Relaxed structures: SnGeSeTe

Shear strain was applied to SnGeSeTe between [0001] and [1-100]. The strain is the decrease of the right angle between them, in hundredths of a radian. Only the atoms relaxed in the strained cells.

SnGeSeTe (R3m), +1.12% shear strain between [0001] and [1-100], relaxed in PBE (VASP) (doubtful):
{"group": "Cm", "cell": {"a": 7.358, "b": 4.248, "c": 7.632, "beta": 108.1}, "sites": [["Ge", "2a", 0.2452, 0.5, 0.2423], ["Se", "2a", 0.0048, 0.5, 0.5085], ["Sn", "2a", 0.2363, 0, 0.713], ["Te", "2a", 0.0136, 0, 0.0362]]}

SnGeSeTe (R3m), +2.25% shear strain between [0001] and [1-100], relaxed in PBE (VASP) (doubtful):
{"group": "Cm", "cell": {"a": 7.358, "b": 4.248, "c": 7.606, "beta": 107.52}, "sites": [["Ge", "2a", 0.2427, 0.5, 0.2424], ["Se", "2a", 0.0071, 0.5, 0.5085], ["Sn", "2a", 0.2354, 0, 0.713], ["Te", "2a", 0.0148, 0, 0.0361]]}

SnGeSeTe (R3m), +3.38% shear strain between [0001] and [1-100], relaxed in PBE (VASP) (doubtful):
{"group": "Cm", "cell": {"a": 7.359, "b": 4.248, "c": 7.58, "beta": 106.93}, "sites": [["Ge", "2a", 0.2399, 0.5, 0.2424], ["Se", "2a", 0.0095, 0.5, 0.5084], ["Sn", "2a", 0.2345, 0, 0.7131], ["Te", "2a", 0.0161, 0, 0.0361]]}
